Na3BaCa2P2Sb (Amm2)

This crystal was built from Na3Sr3P2Sb (P-62m) by replacing Sr by Ba, then replacing 66.7% of the Ba by Ca in an ordered pattern.

Our DFT code relaxed the cell in r2SCAN, with our DFT code's soft PAW datasets, plane waves to 500 eV, Gaussian smearing of 0.02 eV. That geometry also served for the hybrid HSE06 (VASP). A copy was also relaxed with PBEsol (our DFT code).

Computing times, on virtual CPUs of a shared AMD EPYC server
Method | k-points | One run
r2SCAN (our DFT code) | 4×4×6 | 76 s on 1 CPU
PBEsol (our DFT code) | 4×4×6 | 40 s on 1 CPU
r2SCAN+D4 (our DFT code) | 4×4×6 | 37 s on 1 CPU
HSE06 (VASP) | 2×2×3 | not given
One run is the wall time to compute the 9-atom cell from scratch, at fixed geometry with those k-points, plus any analysis of its bands, orbitals and charges, which differs between methods.

Spin-orbit coupling is left out of the properties listed below, though the crystal holds Sb. The formation energy's elemental references include orthorhombic P.

The crystal is orthorhombic (Amm2). Its primitive cell in JSON:
{"lattice_angstrom": [[7.6507, 0.0, 0.0], [-3.8253, 6.8213, 0.0], [0.0, 0.0, 4.5762]], "species": ["Na", "Na", "Na", "P", "P", "Ca", "Ca", "Ba", "Sb"], "fractional": [[0.9953, 0.7427, 0.0], [0.7431, 0.0, 0.0], [0.2527, 0.2573, 0.0], [0.678, 0.3496, 0.0], [0.3284, 0.6504, 0.0], [0.0043, 0.4281, 0.5], [0.5763, 0.5719, 0.5], [0.4366, 0.0, 0.5], [0.9853, 0.0, 0.5]]}

At 0 K, r2SCAN finds no imaginary vibration at the zone centre. Its r2SCAN energy of mixing from Na3Ba3P2Sb and Na3Ca3P2Sb in the P-62m structure is +12 meV/atom.

Band gap (eV): r2SCAN gives 1.18, HSE06 gives 1.39, PBEsol gives 0.80
Formation energy (eV/atom): r2SCAN gives −0.941, PBEsol gives −0.775
Volume per atom (Å³): r2SCAN gives 26.54, PBEsol gives 25.83
Bulk modulus (GPa): PBEsol gives 38
Harmonic-mean electron mass (m_e): r2SCAN gives 0.492

In r2SCAN the valence edge is mainly Sb p.